Relaxed structures: Cd3SSe2

A uniaxial stress strained Cd3SSe2 along [0001]. Positive strain is tensile. The atoms and the rest of the lattice relaxed, so that the only stress is the imposed one.

Cd3SSe2 (P3m1), +1.2% uniaxial strain along [0001], relaxed in r2SCAN (VASP):
{"group": "P3m1", "cell": {"a": 4.266, "c": 21.208}, "sites": [["Cd", "1a", 0, 0, 0.1651], ["Cd", "1a", 0, 0, 0.5072], ["Cd", "1a", 0, 0, 0.8362], ["Cd", "1b", "1/3", "2/3", 0.3361], ["Cd", "1b", "1/3", "2/3", 0.6649], ["Cd", "1b", "1/3", "2/3", 0.9939], ["S", "1a", 0, 0, 0.6279], ["S", "1a", 0, 0, 0.9568], ["Se", "1a", 0, 0, 0.2909], ["Se", "1b", "1/3", "2/3", 0.1199], ["Se", "1b", "1/3", "2/3", 0.4619], ["Se", "1b", "1/3", "2/3", 0.7909]]}

Cd3SSe2 (P3m1), +1.2% uniaxial strain along [0001], relaxed in PBEsol (GPAW):
{"group": "P3m1", "cell": {"a": 4.218, "c": 20.994}, "sites": [["Cd", "1a", 0, 0, 0.1652], ["Cd", "1a", 0, 0, 0.5074], ["Cd", "1a", 0, 0, 0.8364], ["Cd", "1b", "1/3", "2/3", 0.3363], ["Cd", "1b", "1/3", "2/3", 0.6648], ["Cd", "1b", "1/3", "2/3", 0.9937], ["S", "1a", 0, 0, 0.6279], ["S", "1a", 0, 0, 0.9568], ["Se", "1a", 0, 0, 0.2908], ["Se", "1b", "1/3", "2/3", 0.1197], ["Se", "1b", "1/3", "2/3", 0.4618], ["Se", "1b", "1/3", "2/3", 0.7908]]}

Cd3SSe2 (P3m1), +2.4% uniaxial strain along [0001], relaxed in r2SCAN (VASP):
{"group": "P3m1", "cell": {"a": 4.25, "c": 21.459}, "sites": [["Cd", "1a", 0, 0, 0.1657], ["Cd", "1a", 0, 0, 0.5077], ["Cd", "1a", 0, 0, 0.8367], ["Cd", "1b", "1/3", "2/3", 0.3367], ["Cd", "1b", "1/3", "2/3", 0.6654], ["Cd", "1b", "1/3", "2/3", 0.9945], ["S", "1a", 0, 0, 0.6272], ["S", "1a", 0, 0, 0.9563], ["Se", "1a", 0, 0, 0.2904], ["Se", "1b", "1/3", "2/3", 0.1195], ["Se", "1b", "1/3", "2/3", 0.4613], ["Se", "1b", "1/3", "2/3", 0.7904]]}

Cd3SSe2 (P3m1), +2.4% uniaxial strain along [0001], relaxed in PBEsol (GPAW):
{"group": "P3m1", "cell": {"a": 4.202, "c": 21.243}, "sites": [["Cd", "1a", 0, 0, 0.1658], ["Cd", "1a", 0, 0, 0.5079], ["Cd", "1a", 0, 0, 0.8368], ["Cd", "1b", "1/3", "2/3", 0.3368], ["Cd", "1b", "1/3", "2/3", 0.6654], ["Cd", "1b", "1/3", "2/3", 0.9943], ["S", "1a", 0, 0, 0.6273], ["S", "1a", 0, 0, 0.9563], ["Se", "1a", 0, 0, 0.2903], ["Se", "1b", "1/3", "2/3", 0.1193], ["Se", "1b", "1/3", "2/3", 0.4613], ["Se", "1b", "1/3", "2/3", 0.7903]]}

Cd3SSe2 (P3m1), +3.6% uniaxial strain along [0001], relaxed in r2SCAN (VASP):
{"group": "P3m1", "cell": {"a": 4.235, "c": 21.71}, "sites": [["Cd", "1a", 0, 0, 0.1662], ["Cd", "1a", 0, 0, 0.5081], ["Cd", "1a", 0, 0, 0.8371], ["Cd", "1b", "1/3", "2/3", 0.3371], ["Cd", "1b", "1/3", "2/3", 0.6659], ["Cd", "1b", "1/3", "2/3", 0.995], ["S", "1a", 0, 0, 0.6267], ["S", "1a", 0, 0, 0.9558], ["Se", "1a", 0, 0, 0.2899], ["Se", "1b", "1/3", "2/3", 0.119], ["Se", "1b", "1/3", "2/3", 0.4608], ["Se", "1b", "1/3", "2/3", 0.7899]]}

Cd3SSe2 (P3m1), +3.6% uniaxial strain along [0001], relaxed in PBEsol (GPAW):
{"group": "P3m1", "cell": {"a": 4.187, "c": 21.492}, "sites": [["Cd", "1a", 0, 0, 0.1662], ["Cd", "1a", 0, 0, 0.5083], ["Cd", "1a", 0, 0, 0.8373], ["Cd", "1b", "1/3", "2/3", 0.3372], ["Cd", "1b", "1/3", "2/3", 0.6658], ["Cd", "1b", "1/3", "2/3", 0.9948], ["S", "1a", 0, 0, 0.6268], ["S", "1a", 0, 0, 0.9558], ["Se", "1a", 0, 0, 0.2899], ["Se", "1b", "1/3", "2/3", 0.1189], ["Se", "1b", "1/3", "2/3", 0.4608], ["Se", "1b", "1/3", "2/3", 0.7899]]}

Cd3SSe2 (P3m1), +3.6% uniaxial strain along [0001], other dimensions held, relaxed in r2SCAN (VASP):
{"group": "P3m1", "cell": {"a": 4.283, "c": 21.71}, "sites": [["Cd", "1a", 0, 0, 0.1657], ["Cd", "1a", 0, 0, 0.5076], ["Cd", "1a", 0, 0, 0.8367], ["Cd", "1b", "1/3", "2/3", 0.3367], ["Cd", "1b", "1/3", "2/3", 0.6655], ["Cd", "1b", "1/3", "2/3", 0.9946], ["S", "1a", 0, 0, 0.6271], ["S", "1a", 0, 0, 0.9561], ["Se", "1a", 0, 0, 0.2904], ["Se", "1b", "1/3", "2/3", 0.1195], ["Se", "1b", "1/3", "2/3", 0.4613], ["Se", "1b", "1/3", "2/3", 0.7905]]}

Cd3SSe2 (P3m1), +3.6% uniaxial strain along [0001], other dimensions held, relaxed in PBEsol (GPAW):
{"group": "P3m1", "cell": {"a": 4.234, "c": 21.492}, "sites": [["Cd", "1a", 0, 0, 0.1658], ["Cd", "1a", 0, 0, 0.5078], ["Cd", "1a", 0, 0, 0.8368], ["Cd", "1b", "1/3", "2/3", 0.3368], ["Cd", "1b", "1/3", "2/3", 0.6655], ["Cd", "1b", "1/3", "2/3", 0.9945], ["S", "1a", 0, 0, 0.6271], ["S", "1a", 0, 0, 0.9561], ["Se", "1a", 0, 0, 0.2904], ["Se", "1b", "1/3", "2/3", 0.1194], ["Se", "1b", "1/3", "2/3", 0.4613], ["Se", "1b", "1/3", "2/3", 0.7903]]}
